Computed properties of BaSrScSbO6 (Cm)

BaSrScSbO6 was derived from Sr2ScSbO6 (C2/m) by replacing 50% of the Sr by Ba in an ordered pattern.

We optimised the atoms and lattice with plane-wave HSE06 in our DFT code, keeping the symmetry. For comparison we relaxed it with r2SCAN (our DFT code) and the machine-learned potential SevenNet-l3i5.

Computing times, on virtual CPUs of a shared AMD EPYC server
Method | k-points | One run
HSE06 (our DFT code) | 6×6×6 | 87 s on 4 CPUs
r2SCAN (our DFT code) | 6×6×6 | 1.9 min on 1 CPU
r2SCAN (our DFT code, second run) | 6×6×6 | 52 s on 1 CPU
PBE0-1/3 (our DFT code) | 3×3×3 | 54 s on 1 CPU
HSE06+BSE (VASP) | 5×5×5 | not given
SevenNet-l3i5 | n/a | under 1 s on 1 CPU
One run is the wall time to compute the 10-atom cell from scratch, at fixed geometry with those k-points, plus any analysis of its bands, orbitals and charges, which differs between methods. Semilocal runs correct the energies, forces and stresses of PBE0-1/3 (our DFT code) for a coarse k-mesh, and a single run's time leaves them out. The time of a method with +BSE in its name includes its semilocal bands and screening, but not the run whose gap it borrows.

Spin-orbit coupling is left out of the properties listed below, though the crystal holds Sb.

The crystal is monoclinic (Cm). Its primitive cell in JSON:
{"lattice_angstrom": [[4.9732, -2.873, 0.0126], [4.9732, 2.873, 0.0126], [-3.3374, 0.0, 4.6859]], "species": ["O", "O", "O", "O", "O", "O", "Sc", "Ba", "Sr", "Sb"], "fractional": [[0.2569, 0.2569, 0.2339], [0.7428, 0.7428, 0.779], [0.7548, 0.2756, 0.2685], [0.2377, 0.7318, 0.7237], [0.7318, 0.2377, 0.7237], [0.2756, 0.7548, 0.2685], [0.0001, 0.0001, 0.0002], [0.25, 0.25, 0.75], [0.7503, 0.7503, 0.2524], [0.5001, 0.5001, 0.5001]]}

Method | Band gap (eV) | Formation energy (eV/atom) | Volume per atom (Å³)
HSE06 | 5.63 | −2.768 | 13.41
r2SCAN | 4.37 | −2.952 | 13.50
SevenNet-l3i5 | n/a | −2.676 | 13.94

In HSE06 the gap is nearly direct. PBE0-1/3 typically makes a semiconductor's gap 1.1 eV too wide. The hybrid PBE0-1/3 in our DFT code disagrees on the band gap, giving 7.45 eV. Excitons were added by the Bethe-Salpeter equation (HSE06+BSE, in VASP), on PBEsol bands moved rigidly to the gap of HSE06. The equation's k-mesh and limited bands can put its refractive index 5% off, or 10% near the absorption edge. HSE06's gap is often 1 to 3 eV too narrow in a wide-gap crystal, and about 1 eV in a thin film, which puts the excitons too low by as much, and an index up to 15% too high. In HSE06+BSE, the mean refractive index at 589 nm is 2.10.

At 0 K, HSE06 finds no imaginary vibration at the zone centre, though PBEsol in our DFT code finds it unstable against strain.